Computed properties of K2TeO3 (Cc)

K2TeO3 was derived from Ag2TeS3 (Cc) by replacing Ag by K, then replacing S by O.

How was it computed?
Structure relaxed by PBEsol in a DFT program. Also run on that structure: the hybrid HSE06. Relaxed separately: the machine-learned potential MACE-MPA-0.

Computing times, on virtual CPUs of a shared AMD EPYC server
Method | k-points | One run
PBEsol | 5×5×4 | 81 s on 1 CPU
r2SCAN | 5×5×4 | 80 s on 1 CPU
HSE06 | 3×3×3 | 87 s on 1 CPU
HISS | 3×3×3 | 1.7 min on 1 CPU
MACE-MPA-0 | n/a | under 1 s on 1 CPU
One run is the wall time to compute the 12-atom cell from scratch, at fixed geometry with those k-points, plus any analysis of its bands, orbitals and charges, which differs between methods.

Spin-orbit coupling is left out of the properties listed below, though the crystal holds Te.

Where are the atoms?
The crystal is monoclinic (Cc). Its primitive cell in fractional coordinates:
a, b, c = 6.642, 6.642, 6.604 Å; α, β, γ = 97.22°, 97.22°, 123.51°
O 0.5228 0.0888 0.8495
O 0.0888 0.5228 0.3495
O 0.3215 0.2645 0.3556
O 0.2645 0.3215 0.8556
O 0.6054 0.7881 0.3291
O 0.7881 0.6054 0.8291
K 0.9001 0.0592 0.0556
K 0.0592 0.9001 0.5556
K 0.6972 0.2366 0.5051
K 0.2366 0.6972 0.0051
Te 0.5713 0.3874 0.9821
Te 0.3874 0.5713 0.4821

Te has 3 O at 1.88 to 1.90 Å.

What does the calculation predict?
Property | Method and value
Band gap (eV) | PBEsol gives 3.26, HSE06 gives 4.46
Formation energy (eV/atom) | PBEsol gives −1.503, MACE-MPA-0 gives −1.637
Volume per atom (Å³) | PBEsol gives 19.52, MACE-MPA-0 gives 20.81
Mean static permittivity | PBEsol gives 7.2
Bulk modulus (GPa) | PBEsol gives 24, MACE-MPA-0 gives 20
Harmonic-mean electron mass (m_e) | PBEsol gives 1.446

In PBEsol the gap is indirect; the valence edge is mainly O p; the conduction edge is mainly Te p and O p.

What is known of its stability?
At 0 K, PBEsol finds no imaginary vibration at the zone centre.